Relaxed structures: Co3NiSi8

Hydrostatic pressure was applied to Co3NiSi8. The atoms and the lattice relaxed at each pressure.

Co3NiSi8 (R-3m), at 5 GPa, relaxed in PBE (Quantum ESPRESSO):
{"group": "R-3m", "cell": {"a": 3.759, "c": 36.912}, "sites": [["Co", "3a", 0, 0, 0], ["Co", "6c", 0, 0, 0.2497], ["Ni", "3b", 0, 0, 0.5], ["Si", "6c", 0, 0, 0.0619], ["Si", "6c", 0, 0, 0.1885], ["Si", "6c", 0, 0, 0.3125], ["Si", "6c", 0, 0, 0.4361]]}

Co3NiSi8 (R-3m), at 10 GPa, relaxed in PBE (Quantum ESPRESSO):
{"group": "R-3m", "cell": {"a": 3.73, "c": 36.621}, "sites": [["Co", "3a", 0, 0, 0], ["Co", "6c", 0, 0, 0.2497], ["Ni", "3b", 0, 0, 0.5], ["Si", "6c", 0, 0, 0.062], ["Si", "6c", 0, 0, 0.1885], ["Si", "6c", 0, 0, 0.3125], ["Si", "6c", 0, 0, 0.4361]]}

Co3NiSi8 (R-3m), at 20 GPa, relaxed in PBE (Quantum ESPRESSO):
{"group": "R-3m", "cell": {"a": 3.679, "c": 36.114}, "sites": [["Co", "3a", 0, 0, 0], ["Co", "6c", 0, 0, 0.2497], ["Ni", "3b", 0, 0, 0.5], ["Si", "6c", 0, 0, 0.062], ["Si", "6c", 0, 0, 0.1884], ["Si", "6c", 0, 0, 0.3125], ["Si", "6c", 0, 0, 0.4362]]}
